Relaxed structures: Co

The amount of Ru in Co was varied, by putting it in place of one Co atom in cells of 27, 16 and 8 atoms. In each cell the atoms and the lattice relaxed.

Ru substituting for Co in Co (Fm-3m), 3.7% Ru, spin-polarized, relaxed in PBE (Quantum ESPRESSO):
{"group": "Fm-3m", "cell": {"a": 10.62}, "sites": [["Co", "24e", 0, 0, 0.3332], ["Co", "32f", 0.1668, 0.1668, 0.3332], ["Co", "48h", 0, 0.1688, 0.1688], ["Ru", "4a", 0, 0, 0]]}

Ru substituting for Co in Co (Fm-3m), 6.25% Ru, spin-polarized, relaxed in PBE (Quantum ESPRESSO):
{"group": "Im-3m", "cell": {"a": 7.099}, "sites": [["Co", "6b", 0, 0, 0.5], ["Co", "24h", 0, 0.2537, 0.2537], ["Ru", "2a", 0, 0, 0]]}

Ru substituting for Co in Co (Fm-3m), 12.5% Ru, spin-polarized, relaxed in PBE (Quantum ESPRESSO) (doubtful):
{"group": "Fm-3m", "cell": {"a": 7.145}, "sites": [["Co", "4b", 0, 0, 0.5], ["Co", "24d", 0, 0.25, 0.25], ["Ru", "4a", 0, 0, 0]]}

Ru substituting for Co in Co (Fm-3m), 12.5% Ru, spin-polarized, relaxed in LDA (GPAW) (doubtful):
{"group": "Fm-3m", "cell": {"a": 6.934}, "sites": [["Co", "4b", 0, 0, 0.5], ["Co", "24d", 0, 0.25, 0.25], ["Ru", "4a", 0, 0, 0]]}
